Relaxed structures: Sc2SbBi

Films of Sc2SbBi were cut with (010) or (100) faces. Each has the bulk's composition, and bare surfaces. Indices refer to the conventional cell of the ordered crystal (Pbcm). On the hexagonal axes of the simpler crystal in which Sb and Bi aren't told apart, (010) is of the type {10-10} and (100) is of the type {11-20}. The in-plane lattice was held at the bulk's, and all atoms relaxed.

The (100) surface of Sc2SbBi (Pbcm), 8.3 Å film, relaxed in r2SCAN:
16
Lattice="7.283 0 0 0 7.0009 0 0 0 19.2351" pbc="T T F"
Bi 0.436 1.75 6.288
Bi 3.205 5.251 6.288
Sc 5.462 0 6.929
Sc 5.462 3.5 6.929
Sc 1.821 0 8.323
Sc 1.821 3.5 8.323
Sb 4.172 1.75 8.748
Sb 6.753 5.251 8.748
Sb 0.53 1.75 10.487
Sb 3.111 5.251 10.487
Sc 5.462 0 10.913
Sc 5.462 3.5 10.913
Sc 1.821 0 12.306
Sc 1.821 3.5 12.306
Bi 4.078 1.75 12.948
Bi 6.847 5.251 12.948

The (100) surface of Sc2SbBi (Pbcm), 8.3 Å film, relaxed in PBEsol:
16
Lattice="7.1801 0 0 0 6.9332 0 0 0 19.2351" pbc="T T F"
Bi 0.456 1.733 6.339
Bi 3.134 5.2 6.339
Sc 5.385 0 6.939
Sc 5.385 3.467 6.939
Sc 1.795 0 8.355
Sc 1.795 3.467 8.355
Sb 4.121 1.733 8.768
Sb 6.649 5.2 8.768
Sb 0.531 1.733 10.467
Sb 3.059 5.2 10.467
Sc 5.385 0 10.88
Sc 5.385 3.467 10.88
Sc 1.795 0 12.296
Sc 1.795 3.467 12.296
Bi 4.046 1.733 12.896
Bi 6.724 5.2 12.896
